Relaxed structures: Hg5S3Se2

Biaxial strain was applied to Hg5S3Se2 in the (0001) plane. Positive strain is tensile. Indices refer to the conventional cell of the ordered crystal (R3m). The atoms and the rest of the lattice relaxed, so that the only stress is the imposed one.

Hg5S3Se2 (R3m), -1% biaxial strain in the (0001) plane, relaxed in PBEsol (Quantum ESPRESSO):
{"group": "R3m", "cell": {"a": 4.187, "c": 52.402}, "sites": [["Hg", "3a", 0, 0, 0.1363], ["Hg", "3a", 0, 0, 0.2654], ["Hg", "3a", 0, 0, 0.5342], ["Hg", "3a", 0, 0, 0.7328], ["Hg", "3a", 0, 0, 0.9961], ["S", "3a", 0, 0, 0.2168], ["S", "3a", 0, 0, 0.4855], ["S", "3a", 0, 0, 0.948], ["Se", "3a", 0, 0, 0.0858], ["Se", "3a", 0, 0, 0.6825]]}

Hg5S3Se2 (R3m), +1% biaxial strain in the (0001) plane, relaxed in PBEsol (Quantum ESPRESSO):
{"group": "R3m", "cell": {"a": 4.272, "c": 51.443}, "sites": [["Hg", "3a", 0, 0, 0.137], ["Hg", "3a", 0, 0, 0.266], ["Hg", "3a", 0, 0, 0.5348], ["Hg", "3a", 0, 0, 0.7335], ["Hg", "3a", 0, 0, 0.9968], ["S", "3a", 0, 0, 0.2161], ["S", "3a", 0, 0, 0.4849], ["S", "3a", 0, 0, 0.9473], ["Se", "3a", 0, 0, 0.0851], ["Se", "3a", 0, 0, 0.6818]]}

Hg5S3Se2 (R3m), +2% biaxial strain in the (0001) plane, relaxed in PBEsol (Quantum ESPRESSO):
{"group": "R3m", "cell": {"a": 4.314, "c": 50.99}, "sites": [["Hg", "3a", 0, 0, 0.0028], ["Hg", "3a", 0, 0, 0.2662], ["Hg", "3a", 0, 0, 0.4649], ["Hg", "3a", 0, 0, 0.7337], ["Hg", "3a", 0, 0, 0.8627], ["S", "3a", 0, 0, 0.0529], ["S", "3a", 0, 0, 0.5154], ["S", "3a", 0, 0, 0.7842], ["Se", "3a", 0, 0, 0.3185], ["Se", "3a", 0, 0, 0.9152]]}

Hg5S3Se2 (R3m), +2% biaxial strain in the (0001) plane, other dimensions held, relaxed in PBEsol (Quantum ESPRESSO):
{"group": "R3m", "cell": {"a": 4.314, "c": 51.911}, "sites": [["Hg", "3a", 0, 0, 0.0031], ["Hg", "3a", 0, 0, 0.2665], ["Hg", "3a", 0, 0, 0.4652], ["Hg", "3a", 0, 0, 0.7341], ["Hg", "3a", 0, 0, 0.8632], ["S", "3a", 0, 0, 0.0525], ["S", "3a", 0, 0, 0.5151], ["S", "3a", 0, 0, 0.7838], ["Se", "3a", 0, 0, 0.3182], ["Se", "3a", 0, 0, 0.915]]}
